Relaxed structures: BaMg6Ag2

The amount of In in BaMg6Ag2 was varied, by putting it in place of one Mg atom (site 2 of 3) in cells of 72, 36 and 18 atoms. In each cell the atoms and the lattice relaxed.

BaMg6Ag2 (P4/mmm), relaxed in PBEsol (doubtful: the k-mesh, or the interpolation on it, may be too coarse):
{"group": "P4/mmm", "cell": {"a": 4.636, "c": 10.174}, "sites": [["Ag", "2h", 0.5, 0.5, 0.1384], ["Ba", "1a", 0, 0, 0], ["Mg", "1b", 0, 0, 0.5], ["Mg", "1d", 0.5, 0.5, 0.5], ["Mg", "4i", 0, 0.5, 0.2932]]}

In substituting for Mg (site 2 of 3) in BaMg6Ag2 (P4/mmm), 2.08% In, relaxed in r2SCAN (doubtful: the k-mesh, or the interpolation on it, may be too coarse):
{"group": "I4/mmm", "cell": {"a": 13.161, "c": 20.67}, "sites": [["Ag", "4e", 0, 0, 0.1838], ["Ag", "4e", 0, 0, 0.3239], ["Ag", "8g", 0, 0.5, 0.1791], ["Ag", "16m", 0.2496, 0.2496, 0.1797], ["Ba", "16n", 0, 0.2506, 0.2508], ["In", "2a", 0, 0, 0], ["Mg", "2b", 0, 0, 0.5], ["Mg", "4c", 0, 0.5, 0], ["Mg", "8h", 0.2492, 0.2492, 0], ["Mg", "8i", 0, 0.2482, 0], ["Mg", "8j", 0, 0.2512, 0.5], ["Mg", "16m", 0.1234, 0.1234, 0.1025], ["Mg", "16m", 0.1258, 0.1258, 0.3989], ["Mg", "32o", 0.1243, 0.3737, 0.1015]]}

In substituting for Mg (site 2 of 3) in BaMg6Ag2 (P4/mmm), 2.08% In, relaxed in PBEsol (doubtful: the k-mesh, or the interpolation on it, may be too coarse):
{"group": "I4/mmm", "cell": {"a": 13.035, "c": 20.606}, "sites": [["Ag", "4e", 0, 0, 0.1848], ["Ag", "4e", 0, 0, 0.322], ["Ag", "8g", 0, 0.5, 0.1808], ["Ag", "16m", 0.2495, 0.2495, 0.1812], ["Ba", "16n", 0, 0.2504, 0.2507], ["In", "2a", 0, 0, 0], ["Mg", "2b", 0, 0, 0.5], ["Mg", "4c", 0, 0.5, 0], ["Mg", "8h", 0.2494, 0.2494, 0], ["Mg", "8i", 0, 0.2479, 0], ["Mg", "8j", 0, 0.2514, 0.5], ["Mg", "16m", 0.1235, 0.1235, 0.1046], ["Mg", "16m", 0.1258, 0.1258, 0.3967], ["Mg", "32o", 0.1243, 0.3738, 0.1037]]}

In substituting for Mg (site 2 of 3) in BaMg6Ag2 (P4/mmm), 4.17% In, relaxed in r2SCAN (doubtful: the k-mesh, or the interpolation on it, may be too coarse):
{"group": "I4/mmm", "cell": {"a": 9.182, "c": 21.213}, "sites": [["Ag", "4e", 0, 0, 0.1786], ["Ag", "4e", 0, 0, 0.3158], ["Ag", "8g", 0, 0.5, 0.1812], ["Ba", "8f", 0.25, 0.25, 0.25], ["In", "2b", 0, 0, 0.5], ["Mg", "2a", 0, 0, 0], ["Mg", "4c", 0, 0.5, 0], ["Mg", "8h", 0.2486, 0.2486, 0.5], ["Mg", "16n", 0, 0.2478, 0.3975], ["Mg", "16n", 0, 0.2513, 0.102]]}

In substituting for Mg (site 2 of 3) in BaMg6Ag2 (P4/mmm), 4.17% In, relaxed in PBEsol (doubtful: the k-mesh, or the interpolation on it, may be too coarse):
{"group": "I4/mmm", "cell": {"a": 8.981, "c": 21.681}, "sites": [["Ag", "4e", 0, 0, 0.1821], ["Ag", "4e", 0, 0, 0.3137], ["Ag", "8g", 0, 0.5, 0.1839], ["Ba", "8f", 0.25, 0.25, 0.25], ["In", "2b", 0, 0, 0.5], ["Mg", "2a", 0, 0, 0], ["Mg", "4c", 0, 0.5, 0], ["Mg", "8h", 0.2487, 0.2487, 0.5], ["Mg", "16n", 0, 0.2482, 0.3945], ["Mg", "16n", 0, 0.2508, 0.1048]]}

In substituting for Mg (site 2 of 3) in BaMg6Ag2 (P4/mmm), 8.33% In, relaxed in r2SCAN (doubtful: the k-mesh, or the interpolation on it, may be too coarse):
{"group": "I4/mmm", "cell": {"a": 6.406, "c": 21.777}, "sites": [["Ag", "4e", 0, 0, 0.1807], ["Ag", "4e", 0, 0, 0.3164], ["Ba", "4d", 0, 0.5, 0.25], ["In", "2b", 0, 0, 0.5], ["Mg", "2a", 0, 0, 0], ["Mg", "4c", 0, 0.5, 0], ["Mg", "16m", 0.2487, 0.2487, 0.3963]]}

In substituting for Mg (site 2 of 3) in BaMg6Ag2 (P4/mmm), 8.33% In, relaxed in PBEsol (doubtful: the k-mesh, or the interpolation on it, may be too coarse):
{"group": "I4/mmm", "cell": {"a": 6.362, "c": 21.571}, "sites": [["Ag", "4e", 0, 0, 0.1823], ["Ag", "4e", 0, 0, 0.3151], ["Ba", "4d", 0, 0.5, 0.25], ["In", "2b", 0, 0, 0.5], ["Mg", "2a", 0, 0, 0], ["Mg", "4c", 0, 0.5, 0], ["Mg", "16m", 0.2488, 0.2488, 0.3947]]}
